Relaxed structures: Al3BN4

In Al3BN4, every B atom was replaced by P or Ga. Each began in the structure of Al3BN4, and the atoms and the lattice relaxed within its symmetry.

Al3PN4 (P3m1), held on the lattice of Al3BN4, relaxed in PBE (VASP):
{"group": "P3m1", "cell": {"a": 3.011, "c": 19.428}, "sites": [["Al", "1a", 0, 0, 0.3737], ["Al", "1a", 0, 0, 0.6302], ["Al", "1a", 0, 0, 0.8741], ["Al", "1c", "2/3", "1/3", 0.0044], ["Al", "1c", "2/3", "1/3", 0.2458], ["Al", "1c", "2/3", "1/3", 0.5013], ["N", "1a", 0, 0, 0.2119], ["N", "1a", 0, 0, 0.469], ["N", "1a", 0, 0, 0.7299], ["N", "1a", 0, 0, 0.9682], ["N", "1c", "2/3", "1/3", 0.1056], ["N", "1c", "2/3", "1/3", 0.3408], ["N", "1c", "2/3", "1/3", 0.5971], ["N", "1c", "2/3", "1/3", 0.8372], ["P", "1a", 0, 0, 0.1215], ["P", "1c", "2/3", "1/3", 0.7492]]}
